Computed properties of LaAgCoGe2 (I-4m2)

LaAgCoGe2 was built from LaCuCoGe2 (I-4m2; itself made from LaCo2Si2 by substitution) by replacing Cu by Ag.

Method
We optimised the atoms and lattice with plane-wave PBEsol in VASP, keeping the symmetry. For comparison we relaxed it with the machine-learned potential PET-OMat-S.

Computing times, on virtual CPUs of a shared server
Method | k-points | One run
PBEsol (VASP) | 9×9×9 | 3.8 min on 2 CPUs
PET-OMat-S | n/a | under 1 s on 1 CPU
One run is the wall time to compute the 5-atom cell from scratch, at fixed geometry with those k-points, plus any analysis of its bands, orbitals and charges, which differs between methods.

The density of states is a broadened average over interpolated bands, and can be 20% or more from the value at the Fermi level itself. Bulk LaAgCoGe2 was computed with parallel spins. At its relaxed geometry under PBEsol, one antiparallel start ends within 15 meV per magnetic atom, so the true order is left open.

Structure
data_LaAgCoGe2
_symmetry_space_group_name_H-M 'I-4m2'
_symmetry_Int_Tables_number 119
_cell_length_a 4.217
_cell_length_b 4.217
_cell_length_c 10.402
_cell_angle_alpha 90
_cell_angle_beta 90
_cell_angle_gamma 90
loop_
_atom_site_label
_atom_site_fract_x
_atom_site_fract_y
_atom_site_fract_z
Co1 0 0.5 0.25
Ag1 0.5 0 0.25
Ge1 0 0 0.378
La1 0 0 0

Stability
At 0 K, PET-OMat-S finds no imaginary vibration in a supercell of 40 atoms.

Properties
Property | Method and value
Formation energy (eV/atom) | PBEsol gives −0.450, PET-OMat-S gives −0.415
Spin moment per atom (μB) | PBEsol gives 0.26
Volume per atom (Å³) | PBEsol gives 18.50, PET-OMat-S gives 19.44
Bulk modulus (GPa) | PET-OMat-S gives 90
Density of states at E_F (states/eV per atom) | PBEsol gives 0.74

It has no band gap in PBEsol.